Relaxed structures: W3MoSe8

In W3MoSe8, one Se atom in 16 (site 3 of 4) was replaced by P, S or Cl. All runs used one cell of 24 atoms, in which the atoms and the lattice relaxed.

W3MoSe8 (Pmm2), relaxed in PBE+D3(BJ) (VASP):
{"group": "Pmm2", "cell": {"a": 3.28, "b": 12.772, "c": 5.682}, "sites": [["Mo", "1a", 0, 0, 0.8324], ["Se", "2g", 0, 0.1315, 0.1662], ["Se", "2g", 0, 0.3679, 0.8333], ["Se", "2h", 0.5, 0.1316, 0.667], ["Se", "2h", 0.5, 0.368, 0.3334], ["W", "1b", 0, 0.5, 0.1667], ["W", "1c", 0.5, 0, 0.3343], ["W", "1d", 0.5, 0.5, 0.6667]]}

P substituting for Se (site 3 of 4) in W3MoSe8 (Pmm2), 1 in 16, relaxed in PBE+D3(BJ) (VASP):
24
Lattice="-6.5674 0 0 3.2837 0.0001 5.6878 0 12.5777 0.0001" pbc="T T T"
Se 0 4.621 0.949
Se -3.284 4.661 0.941
P 0 7.87 0.948
Se -3.284 8.008 0.954
Mo -3.284 12.537 0.956
Mo 0 12.552 0.953
Se -4.921 1.647 1.896
Se -1.646 1.647 1.896
W -4.95 6.345 1.882
W -1.617 6.345 1.882
Se -4.939 10.864 1.887
Se -1.629 10.864 1.887
Se -1.635 4.661 3.796
Se 1.635 4.661 3.796
Se -1.647 8.008 3.789
Se 1.647 8.008 3.789
W -1.645 12.539 3.785
W 1.645 12.539 3.785
Se -3.284 1.647 4.738
Se 0 1.64 4.742
W 0 6.342 4.74
Se 0 10.874 4.742
W -3.284 6.345 4.769
Se -3.284 10.866 4.756

S substituting for Se (site 3 of 4) in W3MoSe8 (Pmm2), 1 in 16, relaxed in PBE+D3(BJ) (VASP):
24
Lattice="-6.5435 0 0 3.2718 0.0006 5.6671 0 12.748 0.0014" pbc="T T T"
Se -3.272 4.709 0.948
Se 0 4.675 0.945
S 0 7.918 0.944
Se -3.272 8.081 0.946
Mo 0 0 0.95
Mo -3.272 12.743 0.953
Se -4.906 1.68 1.888
Se -1.637 1.68 1.888
W -4.925 6.394 1.879
W -1.618 6.394 1.879
Se -4.912 11.059 1.887
Se -1.632 11.059 1.887
Se -1.639 4.71 3.777
Se 1.639 4.71 3.777
Se -1.637 8.082 3.777
Se 1.637 8.082 3.777
W -1.637 12.743 3.774
W 1.637 12.743 3.774
Se -3.272 1.679 4.724
Se 0 1.678 4.725
W -3.272 6.394 4.743
W 0 6.394 4.723
Se -3.272 11.061 4.732
Se 0 11.064 4.727

Cl substituting for Se (site 3 of 4) in W3MoSe8 (Pmm2), 1 in 16, spin-polarized, relaxed in PBE+D3(BJ) (VASP):
24
Lattice="-6.5267 0 0 3.2633 0.0007 5.6525 0 12.7493 0.0016" pbc="T T T"
Mo 0 0 0.948
Se 0 4.677 0.943
Cl 0 8.018 0.943
Se -3.263 8.089 0.939
Mo -3.263 12.746 0.95
Se -3.263 4.681 0.958
Se -4.894 1.689 1.883
Se -1.632 1.689 1.883
W -4.893 6.38 1.884
W -1.633 6.38 1.884
Se -4.897 11.056 1.883
Se -1.629 11.056 1.883
Se -1.645 4.682 3.761
Se 1.645 4.682 3.761
Se -1.628 8.089 3.77
Se 1.628 8.089 3.77
W -1.632 12.747 3.764
W 1.632 12.747 3.764
Se -3.263 1.686 4.712
Se 0 1.685 4.713
W -3.263 6.38 4.71
W 0 6.382 4.711
Se -3.263 11.06 4.718
Se 0 11.061 4.715
